Relaxed structures: TaNbN2

One point defect at a time was put into TaNbN2: N vacancy; Nb-on-Ta antisite; O interstitial. The perfect cell has 36 atoms. Its lattice was held, and the atoms relaxed.

A neutral Nb-on-Ta antisite in TaNbN2 (P-6m2), 36-atom cell, relaxed in LDA (VASP):
{"group": "R3m", "cell": {"a": 8.751, "c": 17.106}, "sites": [["N", "9b", 0.1099, 0.555, 0.8613], ["N", "9b", 0.1099, 0.555, 0.0276], ["N", "9b", 0.1111, 0.5555, 0.3607], ["N", "9b", 0.1111, 0.5555, 0.5282], ["N", "9b", 0.1111, 0.5555, 0.6941], ["N", "9b", 0.1111, 0.5555, 0.1948], ["Nb", "3a", 0, 0, 0.1114], ["Nb", "3a", 0, 0, 0.2778], ["Nb", "3a", 0, 0, 0.4442], ["Nb", "3a", 0, 0, 0.7778], ["Nb", "18c", 0, 0.3334, 0.4444], ["Ta", "3a", 0, 0, 0.611], ["Ta", "3a", 0, 0, 0.9445], ["Ta", "18c", 0, 0.3336, 0.9444]]}

A neutral O interstitial in TaNbN2 (P-6m2), 36-atom cell, relaxed in LDA (VASP):
{"group": "R3m", "cell": {"a": 8.751, "c": 17.106}, "sites": [["N", "9b", 0.2158, 0.4316, 0.912], ["N", "9b", 0.2158, 0.4316, 0.0864], ["N", "9b", 0.219, 0.1095, 0.5808], ["N", "9b", 0.2195, 0.1097, 0.7495], ["N", "9b", 0.2212, 0.1106, 0.9149], ["N", "9b", 0.2213, 0.1106, 0.0828], ["Nb", "9b", 0.0917, 0.5459, 0.9989], ["Nb", "9b", 0.1107, 0.2213, 0.9991], ["Nb", "9b", 0.1107, 0.5554, 0.3318], ["O", "3a", 0, 0, 0.333], ["Ta", "9b", 0.1104, 0.2207, 0.1665], ["Ta", "9b", 0.1104, 0.2208, 0.8319], ["Ta", "9b", 0.111, 0.222, 0.4981]]}
